Monoclinic Be2AgHg from first principles

Be2AgHg was built from Be2AuHg (P21; itself made from AuBe by substitution) by replacing Au by Ag.

How was it computed?
Structure relaxed by PBE in the program GPAW. Relaxed separately: the machine-learned potential PET-OMAD-S and PBE+D3(BJ) (VASP).

Computing times, on virtual CPUs of a shared server
Method | k-points | One run
PBE (GPAW) | 7×7×7 | 3.6 min on 4 CPUs
PBE+D3(BJ) (VASP) | 7×7×7 | not given
r2SCAN (Quantum ESPRESSO) | 7×7×7 | not given
PET-OMAD-S | n/a | under 1 s on 1 CPU
One run is the wall time to compute the 8-atom cell from scratch, at fixed geometry with those k-points, plus any analysis of its bands, orbitals and charges, which differs between methods.

An atom moved by 1.1 Å as the cell relaxed, so its bonds may not be those that it was built with. A machine-learned potential finds that this structure, once disturbed, distorts and gains at least 11 meV per atom. The density of states is a broadened average over interpolated bands, and can be 20% or more from the value at the Fermi level itself.

Where are the atoms?
data_Be2AgHg
_symmetry_space_group_name_H-M 'P21/m'
_symmetry_Int_Tables_number 11
_cell_length_a 4.909
_cell_length_b 4.694
_cell_length_c 4.987
_cell_angle_alpha 90
_cell_angle_beta 100.49
_cell_angle_gamma 90
loop_
_atom_site_label
_atom_site_fract_x
_atom_site_fract_y
_atom_site_fract_z
Be1 0.1927 0.25 0.6987
Be2 0.5 0 0
Ag1 0.0331 0.25 0.1546
Hg1 0.6779 0.25 0.5463

What does the calculation predict?
Property | PBE | PET-OMAD-S | PBE+D3(BJ)
Formation energy (eV/atom) | 0.282 | 0.205 | 0.292
Volume per atom (Å³) | 14.12 | 13.45 | 13.41
Bulk modulus (GPa) | n/a | 109 | n/a
Density of states at E_F (states/eV per atom) | 0.22 | n/a | 0.21

It has no band gap in PBE. Local-orbital PBEsol in the program SIESTA disagrees on the formation energy, giving 0.036 eV/atom. PBE in the program VASP has no result, as its relaxation didn't settle in 14 steps.

What is known of its stability?
At 0 K, PET-OMAD-S finds no imaginary vibration in a supercell of 64 atoms. In PBE it is unstable against its elements.